Relaxed structures: TiCoPtGa

Films of TiCoPtGa with (100) faces were cut to different thicknesses. Each has the bulk's composition, and bare surfaces. The in-plane lattice was held at the bulk's, and all atoms relaxed.

TiCoPtGa (I-4m2), relaxed in PBEsol:
{"group": "I-4m2", "cell": {"a": 3.855, "c": 7.187}, "sites": [["Co", "2d", 0, 0.5, 0.75], ["Ga", "2b", 0, 0, 0.5], ["Pt", "2c", 0, 0.5, 0.25], ["Ti", "2a", 0, 0, 0]]}

The (100) surface of TiCoPtGa (I-4m2), 3.9 Å film, relaxed in r2SCAN:
8
Lattice="7.1931 0 0 0 3.8804 0 0 0 14.9274" pbc="T T F"
Pt 2.041 0 6.204
Ga 6.744 1.94 6.37
Ti 3.923 1.94 6.735
Co 5.275 0 7.102
Co 1.678 1.94 7.825
Ti 0.327 0 8.192
Ga 3.147 0 8.558
Pt 5.637 1.94 8.723

The (100) surface of TiCoPtGa (I-4m2), 3.9 Å film, relaxed in PBEsol:
8
Lattice="7.1868 0 0 0 3.8545 0 0 0 14.9274" pbc="T T F"
Pt 1.931 0 6.248
Ga 6.813 1.927 6.373
Ti 3.919 1.927 6.677
Co 5.305 0 7.053
Co 1.711 1.927 7.874
Ti 0.326 0 8.25
Ga 3.219 0 8.554
Pt 5.524 1.927 8.68

The (100) surface of TiCoPtGa (I-4m2), 5.8 Å film, relaxed in r2SCAN:
12
Lattice="7.1931 0 0 0 3.8804 0 0 0 16.8547" pbc="T T F"
Ga 7.117 1.94 6.223
Ti 3.508 1.94 6.445
Pt 1.679 0 6.548
Co 5.562 0 6.656
Ga 3.617 0 8.427
Ti 7.111 0 8.427
Co 2.165 1.94 8.427
Pt 5.324 1.94 8.427
Co 5.562 0 10.199
Pt 1.679 0 10.307
Ti 3.508 1.94 10.409
Ga 7.117 1.94 10.631

The (100) surface of TiCoPtGa (I-4m2), 5.8 Å film, relaxed in PBEsol:
12
Lattice="7.1868 0 0 0 3.8545 0 0 0 16.8547" pbc="T T F"
Ga 7.097 1.927 6.263
Ti 3.615 1.927 6.446
Pt 1.698 0 6.572
Co 5.432 0 6.675
Ga 3.589 0 8.427
Ti 7.147 0 8.427
Co 2.13 1.927 8.427
Pt 5.35 1.927 8.427
Co 5.432 0 10.18
Pt 1.698 0 10.282
Ti 3.615 1.927 10.409
Ga 7.097 1.927 10.591

The (100) surface of TiCoPtGa (I-4m2), 7.7 Å film, relaxed in r2SCAN:
16
Lattice="7.1931 0 0 0 3.8804 0 0 0 18.7821" pbc="T T F"
Ga 6.956 1.94 6.202
Ti 3.906 1.94 6.396
Pt 1.626 0 6.496
Co 5.383 0 6.707
Ga 3.55 0 8.322
Co 1.93 1.94 8.295
Ti 0.006 0 8.386
Pt 5.415 1.94 8.524
Pt 1.818 0 10.258
Ti 3.602 1.94 10.396
Co 5.527 0 10.487
Ga 7.147 1.94 10.46
Co 1.787 1.94 12.075
Pt 5.223 1.94 12.286
Ti 0.309 0 12.386
Ga 3.359 0 12.58

The (100) surface of TiCoPtGa (I-4m2), 7.7 Å film, relaxed in PBEsol:
16
Lattice="7.1868 0 0 0 3.8545 0 0 0 18.7821" pbc="T T F"
Ga 6.979 1.927 6.241
Ti 3.843 1.927 6.425
Pt 1.682 0 6.517
Co 5.368 0 6.72
Co 1.926 1.927 8.32
Ti 0.001 0 8.372
Ga 3.558 0 8.364
Pt 5.389 1.927 8.52
Pt 1.796 0 10.262
Ti 3.595 1.927 10.41
Ga 7.151 1.927 10.418
Co 5.52 0 10.462
Co 1.775 1.927 12.063
Pt 5.275 1.927 12.265
Ti 0.25 0 12.358
Ga 3.386 0 12.541

The (100) surface of TiCoPtGa (I-4m2), 9.6 Å film, relaxed in r2SCAN:
20
Lattice="7.1931 0 0 0 3.8804 0 0 0 20.7095" pbc="T T F"
Ga 6.976 1.94 6.18
Ti 3.911 1.94 6.345
Pt 1.622 0 6.512
Co 5.379 0 6.658
Ga 3.529 0 8.303
Ti 0.006 0 8.382
Co 1.913 1.94 8.378
Pt 5.391 1.94 8.466
Pt 1.82 0 10.355
Co 5.415 0 10.355
Ga 0.06 1.94 10.355
Ti 3.585 1.94 10.355
Pt 5.391 1.94 12.243
Ti 0.006 0 12.328
Co 1.913 1.94 12.332
Ga 3.529 0 12.406
Co 5.379 0 14.051
Pt 1.622 0 14.197
Ti 3.911 1.94 14.365
Ga 6.976 1.94 14.529

The (100) surface of TiCoPtGa (I-4m2), 9.6 Å film, relaxed in PBEsol:
20
Lattice="7.1868 0 0 0 3.8545 0 0 0 20.7095" pbc="T T F"
Ga 7.003 1.927 6.234
Ti 3.842 1.927 6.398
Pt 1.671 0 6.534
Co 5.363 0 6.692
Ga 3.534 0 8.346
Ti 0.01 0 8.383
Co 1.909 1.927 8.393
Pt 5.386 1.927 8.481
Pt 1.801 0 10.355
Co 5.412 0 10.355
Ga 0.053 1.927 10.355
Ti 3.572 1.927 10.355
Pt 5.386 1.927 12.228
Ti 0.01 0 12.327
Co 1.909 1.927 12.316
Ga 3.534 0 12.363
Co 5.363 0 14.017
Pt 1.671 0 14.176
Ti 3.842 1.927 14.312
Ga 7.003 1.927 14.475
